Computed properties of YRuZn (P-6m2)

This crystal was built from YRuGa (P-6m2) by replacing Ga by Zn.

Our DFT code relaxed the cell in r2SCAN, with our DFT code's soft PAW datasets, plane waves to 500 eV, Gaussian smearing of 0.1 eV. A copy was also relaxed with PBEsol (our DFT code).

Computing times, on virtual CPUs of a shared AMD EPYC server
Method | k-points | One run
r2SCAN (our DFT code) | 10×10×11 | 34 s on 1 CPU
r2SCAN (VASP) | 10×10×11 | not given
PBEsol (our DFT code) | 10×10×11 | 16 s on 1 CPU
r2SCAN+SOC (our DFT code) | 10×10×11 | 54 s on 1 CPU
HSE06 (our DFT code) | 8×8×9 | 51 s on 2 CPUs
HSE12s+SOC (our DFT code) | 8×8×9 | 1.7 min on 8 CPUs
RPA@r2SCAN (VASP) | n/a | not given
One run is the wall time to compute the 3-atom cell from scratch, at fixed geometry with those k-points, plus any analysis of its bands, orbitals and charges, which differs between methods. The RPA's time for a cell covers about twenty starts of its program, on the primitive cell and several k-meshes, which count as one run.

The plasma energy is the unscreened one, from the bands' slopes on the Fermi surface, which was sampled on a fine grid of its own, and not on the k-mesh. It is not the plasmon's energy, which is shifted by transitions between bands. Among metals that have been measured, Drude fits to optical data mostly come within 10% of such values for simple and noble metals. They are up to about 40% lower for transition metals and their compounds, and lower still for strongly correlated ones. The mean over directions is a root mean square. The product ρλ of resistivity and mean free path follows from the Fermi surface alone, which was sampled on a fine grid of its own, and not on the k-mesh. It assumes one mean free path λ for all electrons, and gives neither ρ nor λ by itself. The smaller it is, the less resistivity a thin film's or wire's surfaces add. As a guide to real films it is rough: among metals that have been measured, fits to resistivity against thickness match it for some, and are larger for most, at times tenfold. The mean over directions is a harmonic one.

The crystal is hexagonal (P-6m2). Its primitive cell in fractional coordinates:
a, b, c = 4.315, 4.315, 3.557 Å; α, β, γ = 90°, 90°, 120°
Zn 0.6667 0.3333 0.5
Y 0 0 0
Ru 0.3333 0.6667 0.5

Formation energy (eV/atom): r2SCAN gives −0.295, PBEsol gives −0.218
Volume per atom (Å³): r2SCAN gives 19.12, PBEsol gives 18.56
Drude plasma energy (mean over directions), in eV: r2SCAN gives 4.49, PBEsol gives 4.46
Resistivity times mean free path, ρλ (mean over directions), in 10⁻¹⁶ Ω m²: r2SCAN gives 16.0, PBEsol gives 15.2

It has no band gap in r2SCAN. It has none in HSE06 or HSE12s+SOC either. Local-orbital vdW-DF2 in the program SIESTA disagrees on the formation energy, giving −0.450 eV/atom.

At 0 K, PBEsol finds an imaginary vibration in a supercell of 192 atoms, which may only come from too few k-points, though BEEF-vdW in the program VASP finds no imaginary vibration at the zone centre. The RPA's numerical error is about 5 meV per atom in a crystal with a clear gap and 15 in one without, or at times three times that, so it doesn't resolve smaller differences. In RPA@r2SCAN (VASP), at the r2SCAN geometry, this crystal's formation energy from the elements is −0.272 eV/atom.